Relaxed structures: PdNiZn2

In PdNiZn2, one Pd atom in 8 was replaced by Fe, Cd or Au. All runs used one cell of 32 atoms, in which the atoms and the lattice relaxed.

PdNiZn2 (Pmmm), relaxed in PBE:
{"group": "Pmmm", "cell": {"a": 2.838, "b": 3.301, "c": 5.67}, "sites": [["Ni", "1c", 0, 0, 0.5], ["Pd", "1a", 0, 0, 0], ["Zn", "2t", 0.5, 0.5, 0.2663]]}

Fe substituting for Pd in PdNiZn2 (Pmmm), 1 in 8, spin-polarized, relaxed in PBE:
{"group": "Fmmm", "cell": {"a": 11.292, "b": 11.3, "c": 13.238}, "sites": [["Fe", "4a", 0, 0, 0], ["Ni", "8c", 0, 0.25, 0.25], ["Ni", "8e", 0.25, 0.25, 0], ["Ni", "8f", 0.25, 0.25, 0.25], ["Ni", "8h", 0, 0.2449, 0], ["Pd", "4b", 0, 0, 0.5], ["Pd", "8d", 0.25, 0, 0.25], ["Pd", "8g", 0.2452, 0, 0], ["Pd", "8i", 0, 0, 0.2526], ["Zn", "32p", 0.1234, 0.1317, 0.1254], ["Zn", "32p", 0.1255, 0.1337, 0.3762]]}

Cd substituting for Pd in PdNiZn2 (Pmmm), 1 in 8, relaxed in PBE:
{"group": "Fmmm", "cell": {"a": 11.228, "b": 11.271, "c": 13.635}, "sites": [["Cd", "4a", 0, 0, 0], ["Ni", "8c", 0, 0.25, 0.25], ["Ni", "8e", 0.25, 0.25, 0], ["Ni", "8f", 0.25, 0.25, 0.25], ["Ni", "8h", 0, 0.2479, 0], ["Pd", "4b", 0, 0, 0.5], ["Pd", "8d", 0.25, 0, 0.25], ["Pd", "8g", 0.2463, 0, 0], ["Pd", "8i", 0, 0, 0.2481], ["Zn", "32p", 0.1244, 0.1313, 0.3754], ["Zn", "32p", 0.1288, 0.1377, 0.1291]]}

Au substituting for Pd in PdNiZn2 (Pmmm), 1 in 8, relaxed in PBE:
{"group": "Fmmm", "cell": {"a": 11.285, "b": 11.29, "c": 13.449}, "sites": [["Au", "4a", 0, 0, 0], ["Ni", "8d", 0.25, 0, 0.25], ["Ni", "8e", 0.25, 0.25, 0], ["Ni", "8f", 0.25, 0.25, 0.25], ["Ni", "8g", 0.2485, 0, 0], ["Pd", "4b", 0, 0, 0.5], ["Pd", "8c", 0, 0.25, 0.25], ["Pd", "8h", 0, 0.2491, 0], ["Pd", "8i", 0, 0, 0.251], ["Zn", "32p", 0.1328, 0.1249, 0.3754], ["Zn", "32p", 0.1348, 0.1267, 0.1273]]}
